Li2HgSnTeSe3 (Cm)

Li2HgSnTeSe3 was modelled from Cu2HgSnTe4 (I-42m) by replacing 75% of the Te by Se in an ordered pattern, then replacing Cu by Li.

The geometry is from r2SCAN (our DFT code, 500 eV cutoff) under symmetry constraints. Single-point runs followed with the hybrid HSE06 (our DFT code) and r2SCAN+SOC (our DFT code). Values from PBEsol (our DFT code) follow a separate relaxation.

Computing times, on virtual CPUs of a shared AMD EPYC server
Method | k-points | One run
r2SCAN (our DFT code) | 9×9×9 | 4.8 min on 2 CPUs
r2SCAN (VASP) | 9×9×9 | not given
PBEsol (our DFT code) | 9×9×9 | 3.8 min on 2 CPUs
r2SCAN+SOC (our DFT code) | 9×9×9 | 2.8 min on 8 CPUs
HISS (our DFT code) | 5×5×5 | 86 s on 4 CPUs
HSE06 (our DFT code) | 9×9×9 | 2.8 min on 16 CPUs
One run is the wall time to compute the 8-atom cell from scratch, at fixed geometry with those k-points, plus any analysis of its bands, orbitals and charges, which differs between methods.

data_Li2HgSnTeSe3
_symmetry_space_group_name_H-M 'Cm'
_symmetry_Int_Tables_number 8
_cell_length_a 8.651
_cell_length_b 8.5
_cell_length_c 7.403
_cell_angle_alpha 90
_cell_angle_beta 125.22
_cell_angle_gamma 90
loop_
_atom_site_label
_atom_site_fract_x
_atom_site_fract_y
_atom_site_fract_z
Li1 0.012 0.2719 0.5151
Sn1 0.4877 0 0.9913
Te1 0.8765 0 0.274
Se1 0.3692 0.2385 0.7334
Se2 0.3782 0 0.2445
Hg1 0.9954 0 0.9934

Li has 3 Se at 2.54 to 2.55 and 1 Te at 2.74 Å; Sn has 3 Se at 2.54 to 2.56 and 1 Te at 2.75 Å; Hg has 3 Se at 2.71 to 2.72 and 1 Te at 2.80 Å.

Property | r2SCAN | HSE06 | PBEsol | r2SCAN+SOC
Band gap (eV) | 1.00 | 1.45 | 0.57 | 0.91
Formation energy (eV/atom) | −0.743 | n/a | −0.610 | n/a
Volume per atom (Å³) | 27.80 | n/a | 27.04 | n/a
Harmonic-mean electron mass (m_e) | 0.151 | 0.159 | 0.112 | n/a
Harmonic-mean hole mass (m_e) | n/a | 0.40 | 0.27 | n/a

In r2SCAN the gap is direct; the valence edge is mainly Se p and Te p.

At 0 K, the machine-learned potential PET-OMat-S finds no imaginary vibration in a supercell of 64 atoms.